Relaxed structures: NbSiC2

Superlattices of NbSiC2 and TaSiC2 were built with (0001) interfaces. Each has n planes of Nb and then n of Ta, and n was varied. Indices refer to the conventional cell of the ordered crystal (P63mc). Each stands free: its atoms and lattice relaxed, so the two kinds of layer share one in-plane lattice. The two pure crystals are given unstrained, in the same structure.

TaNbSi2C4 (P3m1), 1 + 1 superlattice, relaxed in PBEsol:
{"group": "P3m1", "cell": {"a": 3.187, "c": 11.047}, "sites": [["C", "1a", 0, 0, 0.7398], ["C", "1b", "1/3", "2/3", 0.0133], ["C", "1b", "1/3", "2/3", 0.5145], ["C", "1c", "2/3", "1/3", 0.238], ["Nb", "1c", "2/3", "1/3", 0.4339], ["Si", "1b", "1/3", "2/3", 0.1893], ["Si", "1b", "1/3", "2/3", 0.689], ["Ta", "1a", 0, 0, 0.9342]]}

TaNbSi2C4 (P3m1), 2 + 2 superlattice, relaxed in PBEsol:
{"group": "P3m1", "cell": {"a": 3.185, "c": 22.117}, "sites": [["C", "1a", 0, 0, 0.37], ["C", "1a", 0, 0, 0.8689], ["C", "1b", "1/3", "2/3", 0.0071], ["C", "1b", "1/3", "2/3", 0.2575], ["C", "1b", "1/3", "2/3", 0.5069], ["C", "1b", "1/3", "2/3", 0.7566], ["C", "1c", "2/3", "1/3", 0.1194], ["C", "1c", "2/3", "1/3", 0.6195], ["Nb", "1a", 0, 0, 0.9668], ["Nb", "1c", "2/3", "1/3", 0.2171], ["Si", "1b", "1/3", "2/3", 0.0947], ["Si", "1b", "1/3", "2/3", 0.3446], ["Si", "1b", "1/3", "2/3", 0.5944], ["Si", "1b", "1/3", "2/3", 0.8445], ["Ta", "1a", 0, 0, 0.4671], ["Ta", "1c", "2/3", "1/3", 0.7168]]}
